Relaxed structures: HfZrW2Mo2

In HfZrW2Mo2, every Zr atom was replaced by Sc, Ti or Ta. Each began in the structure of HfZrW2Mo2, and the atoms and the lattice relaxed within its symmetry.

HfTiW2Mo2 (Imm2), held on the lattice of HfZrW2Mo2, relaxed in PBEsol (VASP):
{"group": "Imm2", "cell": {"a": 5.306, "b": 5.356, "c": 7.538}, "sites": [["Hf", "2a", 0, 0, 0.0001], ["Mo", "4c", 0.2499, 0, 0.6249], ["Ti", "2b", 0, 0.5, 0.7501], ["W", "4d", 0, 0.2499, 0.375]]}
